Relaxed structures: CaMgAgY

A uniaxial stress strained CaMgAgY along [110]. Positive strain is tensile. The atoms and the rest of the lattice relaxed, so that the only stress is the imposed one.

CaMgAgY (F-43m), relaxed in r2SCAN (our DFT code):
{"group": "F-43m", "cell": {"a": 7.493}, "sites": [["Ag", "4d", 0.25, 0.25, 0.75], ["Ca", "4a", 0, 0, 0], ["Mg", "4c", 0.25, 0.25, 0.25], ["Y", "4b", 0, 0, 0.5]]}

CaMgAgY (F-43m), relaxed in rMS-RPBEl (VASP):
{"group": "F-43m", "cell": {"a": 7.579}, "sites": [["Ag", "4d", 0.25, 0.25, 0.75], ["Ca", "4a", 0, 0, 0], ["Mg", "4c", 0.25, 0.25, 0.25], ["Y", "4b", 0, 0, 0.5]]}

CaMgAgY (F-43m), relaxed in optB88-vdW (SIESTA):
{"group": "F-43m", "cell": {"a": 7.41}, "sites": [["Ag", "4d", 0.25, 0.25, 0.75], ["Ca", "4a", 0, 0, 0], ["Mg", "4c", 0.25, 0.25, 0.25], ["Y", "4b", 0, 0, 0.5]]}

CaMgAgY (F-43m), +1.2% uniaxial strain along [110], relaxed in r2SCAN (our DFT code):
{"group": "Imm2", "cell": {"a": 5.295, "b": 5.362, "c": 7.447}, "sites": [["Ag", "2b", 0, 0.5, 0.7504], ["Ca", "2a", 0, 0, 0.0006], ["Mg", "2b", 0, 0.5, 0.2499], ["Y", "2a", 0, 0, 0.4991]]}

CaMgAgY (F-43m), +1.2% uniaxial strain along [110], relaxed in HSE06 (our DFT code):
{"group": "Imm2", "cell": {"a": 5.329, "b": 5.396, "c": 7.499}, "sites": [["Ag", "2b", 0, 0.5, 0.7505], ["Ca", "2a", 0, 0, 0.0005], ["Mg", "2b", 0, 0.5, 0.2498], ["Y", "2a", 0, 0, 0.4991]]}

CaMgAgY (F-43m), +2.4% uniaxial strain along [110], relaxed in r2SCAN (our DFT code):
{"group": "Imm2", "cell": {"a": 5.295, "b": 5.425, "c": 7.404}, "sites": [["Ag", "2b", 0, 0.5, 0.7508], ["Ca", "2a", 0, 0, 0.0011], ["Mg", "2b", 0, 0.5, 0.2498], ["Y", "2a", 0, 0, 0.4983]]}

CaMgAgY (F-43m), +2.4% uniaxial strain along [110], relaxed in PBEsol (our DFT code):
{"group": "Imm2", "cell": {"a": 5.227, "b": 5.353, "c": 7.302}, "sites": [["Ag", "2b", 0, 0.5, 0.7507], ["Ca", "2a", 0, 0, 0.0011], ["Mg", "2b", 0, 0.5, 0.2499], ["Y", "2a", 0, 0, 0.4983]]}

CaMgAgY (F-43m), +2.4% uniaxial strain along [110], relaxed in rMS-RPBEl (VASP):
{"group": "Imm2", "cell": {"a": 5.361, "b": 5.488, "c": 7.483}, "sites": [["Ag", "2b", 0, 0.5, 0.7515], ["Ca", "2a", 0, 0, 0.0009], ["Mg", "2b", 0, 0.5, 0.2494], ["Y", "2a", 0, 0, 0.4982]]}

CaMgAgY (F-43m), +2.4% uniaxial strain along [110], relaxed in HSE06 (our DFT code):
{"group": "Imm2", "cell": {"a": 5.325, "b": 5.46, "c": 7.465}, "sites": [["Ag", "2b", 0, 0.5, 0.7511], ["Ca", "2a", 0, 0, 0.001], ["Mg", "2b", 0, 0.5, 0.2496], ["Y", "2a", 0, 0, 0.4983]]}

CaMgAgY (F-43m), +3.6% uniaxial strain along [110], relaxed in r2SCAN (our DFT code):
{"group": "Imm2", "cell": {"a": 5.297, "b": 5.489, "c": 7.363}, "sites": [["Ag", "2b", 0, 0.5, 0.2487], ["Ca", "2a", 0, 0, 0.9985], ["Mg", "2b", 0, 0.5, 0.7504], ["Y", "2a", 0, 0, 0.5024]]}

CaMgAgY (F-43m), +3.6% uniaxial strain along [110], relaxed in PBEsol (our DFT code):
{"group": "Imm2", "cell": {"a": 5.228, "b": 5.416, "c": 7.262}, "sites": [["Ag", "2b", 0, 0.5, 0.7511], ["Ca", "2a", 0, 0, 0.0015], ["Mg", "2b", 0, 0.5, 0.2498], ["Y", "2a", 0, 0, 0.4975]]}

CaMgAgY (F-43m), +3.6% uniaxial strain along [110], relaxed in rMS-RPBEl (VASP):
{"group": "Imm2", "cell": {"a": 5.361, "b": 5.552, "c": 7.444}, "sites": [["Ag", "2b", 0, 0.5, 0.7517], ["Ca", "2a", 0, 0, 0.0019], ["Mg", "2b", 0, 0.5, 0.2491], ["Y", "2a", 0, 0, 0.4973]]}

CaMgAgY (F-43m), +3.6% uniaxial strain along [110], relaxed in HSE06 (our DFT code):
{"group": "Imm2", "cell": {"a": 5.321, "b": 5.524, "c": 7.436}, "sites": [["Ag", "2b", 0, 0.5, 0.7517], ["Ca", "2a", 0, 0, 0.0014], ["Mg", "2b", 0, 0.5, 0.2493], ["Y", "2a", 0, 0, 0.4975]]}

CaMgAgY (F-43m), +3.6% uniaxial strain along [110], relaxed in optB88-vdW (SIESTA):
{"group": "Imm2", "cell": {"a": 5.244, "b": 5.429, "c": 7.277}, "sites": [["Ag", "2b", 0, 0.5, 0.2493], ["Ca", "2a", 0, 0, 0.9987], ["Mg", "2b", 0, 0.5, 0.75], ["Y", "2a", 0, 0, 0.5021]]}

CaMgAgY (F-43m), +3.6% uniaxial strain along [110], other dimensions held, relaxed in r2SCAN (our DFT code):
{"group": "Imm2", "cell": {"a": 5.298, "b": 5.489, "c": 7.493}, "sites": [["Ag", "2b", 0, 0.5, 0.7515], ["Ca", "2a", 0, 0, 0.0016], ["Mg", "2b", 0, 0.5, 0.2495], ["Y", "2a", 0, 0, 0.4973]]}

CaMgAgY (F-43m), +3.6% uniaxial strain along [110], other dimensions held, relaxed in PBEsol (our DFT code):
{"group": "Imm2", "cell": {"a": 5.228, "b": 5.416, "c": 7.393}, "sites": [["Ag", "2b", 0, 0.5, 0.7514], ["Ca", "2a", 0, 0, 0.0017], ["Mg", "2b", 0, 0.5, 0.2496], ["Y", "2a", 0, 0, 0.4973]]}

CaMgAgY (F-43m), +3.6% uniaxial strain along [110], other dimensions held, relaxed in rMS-RPBEl (VASP):
{"group": "Imm2", "cell": {"a": 5.359, "b": 5.552, "c": 7.579}, "sites": [["Ag", "2b", 0, 0.5, 0.7522], ["Ca", "2a", 0, 0, 0.0017], ["Mg", "2b", 0, 0.5, 0.249], ["Y", "2a", 0, 0, 0.4971]]}

CaMgAgY (F-43m), +3.6% uniaxial strain along [110], other dimensions held, relaxed in HSE06 (our DFT code):
{"group": "Imm2", "cell": {"a": 5.332, "b": 5.524, "c": 7.541}, "sites": [["Ag", "2b", 0, 0.5, 0.7518], ["Ca", "2a", 0, 0, 0.0014], ["Mg", "2b", 0, 0.5, 0.2493], ["Y", "2a", 0, 0, 0.4975]]}
